Relaxed structures: HfGe2

The crystal structure of HfGe2 was changed from Cmcm to AlB2 type or MoSi2 type. The composition was held, and the atoms and the lattice relaxed within each structure's symmetry.

HfGe2 (Cmcm), relaxed in vdW-DF3-opt2 (Quantum ESPRESSO):
{"group": "Cmcm", "cell": {"a": 3.794, "b": 14.854, "c": 3.754}, "sites": [["Ge", "4c", 0, 0.2502, 0.75], ["Ge", "4c", 0, 0.4389, 0.25], ["Hf", "4c", 0, 0.1049, 0.25]]}

HfGe2 (P6/mmm), unstable to distortion according to a learned potential, relaxed in r2SCAN (VASP):
{"group": "P6/mmm", "cell": {"a": 4.326, "c": 3.43}, "sites": [["Ge", "2d", "1/3", "2/3", 0.5], ["Hf", "1a", 0, 0, 0]]}

HfGe2 (P6/mmm), unstable to distortion according to a learned potential, relaxed in PBEsol (GPAW):
{"group": "P6/mmm", "cell": {"a": 4.346, "c": 3.371}, "sites": [["Ge", "2d", "1/3", "2/3", 0.5], ["Hf", "1a", 0, 0, 0]]}

HfGe2 (P6/mmm), unstable to distortion according to a learned potential, relaxed in vdW-DF3-opt2 (Quantum ESPRESSO):
{"group": "P6/mmm", "cell": {"a": 4.355, "c": 3.39}, "sites": [["Ge", "2d", "1/3", "2/3", 0.5], ["Hf", "1a", 0, 0, 0]]}

HfGe2 (I4/mmm), unstable to distortion according to a learned potential, relaxed in r2SCAN (VASP):
{"group": "I4/mmm", "cell": {"a": 3.414, "c": 9.09}, "sites": [["Ge", "4e", 0, 0, 0.3274], ["Hf", "2a", 0, 0, 0]]}

HfGe2 (I4/mmm), unstable to distortion according to a learned potential, relaxed in PBEsol (GPAW):
{"group": "I4/mmm", "cell": {"a": 3.395, "c": 9.08}, "sites": [["Ge", "4e", 0, 0, 0.3277], ["Hf", "2a", 0, 0, 0]]}

HfGe2 (I4/mmm), unstable to distortion according to a learned potential, relaxed in vdW-DF3-opt2 (Quantum ESPRESSO):
{"group": "I4/mmm", "cell": {"a": 3.42, "c": 9.062}, "sites": [["Ge", "4e", 0, 0, 0.3295], ["Hf", "2a", 0, 0, 0]]}
